Magnetic moments of In2MnO5 (Cmc21)

The starting structure is that of Sc2TiO5 (Cmc21), with Ti replaced by Mn, and Sc replaced by In.

VASP relaxed the atoms and the lattice in PBE+U, with PBE PAW potentials (O, Mn_pv, In_d), a 520 eV cutoff, Gaussian smearing of 0.05 eV, U = 3.9 eV on Mn d and 6×6×2 k-points along the computed cell's own vectors. r2SCAN was run once at that geometry, with no U, from the same starting spins. The spins are collinear and spin–orbit coupling is left out, so no moment has an orbital part. An atom's moment is the part within a sphere round it, so the atoms' moments needn't add up to the cell's. In a test, such moments on V to Ni lay typically 0.2 to 0.4 μB from measured ordered moments. In a test, a search of spin orders like the one below ended with antiparallel spins for three in four known antiferromagnets, and with parallel ones for seven in eight ferromagnets.

Computing times, on virtual CPUs of a shared Intel Xeon server
Method | k-points | Work | Runs | Total CPU time
PBE+U (VASP) | 6×6×2 | 1 cell of 16 atoms, relaxed | 3 | 50 min
r2SCAN (VASP) | 6×6×2 | 1 cell of 16 atoms, fixed geometry | 1 | 46 min
A total includes any relaxation, mostly from another method's geometry, and further runs for band edges, spin states, other properties or references, whose cells and meshes can differ.

The PBE+U formation energy is against the pure elements, each relaxed by the same method but with no U on Mn. It includes the fitted corrections of Wang et al. (2021) that the Materials Project uses: −0.687 eV for each O and −1.668 eV for each Mn. In a test on known compounds, such values lay typically 0.05 eV per atom from measured enthalpies, and over 0.18 in one case of ten. It doesn't show whether the crystal is stable against other compounds.

The crystal is orthorhombic (Cmc21). Its 16-atom cell in fractional coordinates:
a, b, c = 5.612, 5.612, 10.474 Å; α, β, γ = 90°, 90°, 139.17°
O 0.5595 0.4405 0.8963
O 0.8184 0.1816 0.5682
O 0.7222 0.2778 0.2344
O 0.7928 0.2072 0.9443
O 0.531 0.469 0.6178
O 0.2778 0.7222 0.7344
O 0.1816 0.8184 0.0682
O 0.4405 0.5595 0.3963
O 0.469 0.531 0.1178
O 0.2072 0.7928 0.4443
Mn 0.6375 0.3625 0.059
Mn 0.3625 0.6375 0.559
In 0.6337 0.3663 0.4355
In 0.6875 0.3125 0.7445
In 0.3125 0.6875 0.2445
In 0.3663 0.6337 0.9355

Spin moments in μB, in the same order of atoms:
PBE+U: −0.06 −0.14 −0.05 −0.05 −0.01 −0.05 −0.14 −0.06 −0.01 −0.05 3.24 3.24 0.02 0.01 0.01 0.02
r2SCAN: −0.01 −0.07 −0.02 −0.02 0.05 −0.02 −0.07 −0.01 0.05 −0.02 2.96 2.96 0.02 0.01 0.01 0.02

Net spin moment of the 16-atom cell: PBE+U gives 6.00 μB, r2SCAN gives 6.00 μB
Formation energy: PBE+U gives −1.842 eV/atom
Volume: PBE+U gives 13.48 Å³ per atom

In PBE+U the state given has parallel spins, and a gap at the computed k-points. Its spins started with sizes of 5 μB on Mn. The crystal was first relaxed from a start with parallel spins, and one other pattern of signs was then tried at that geometry. The first state is the one given. The other had antiparallel spins that cancel, and lay 7 meV per atom of Mn above it. So small a difference leaves the true order open. The relaxation kept the symmetry of the atoms and their starting spins. Any distortions of under 0.02 Å were then averaged out.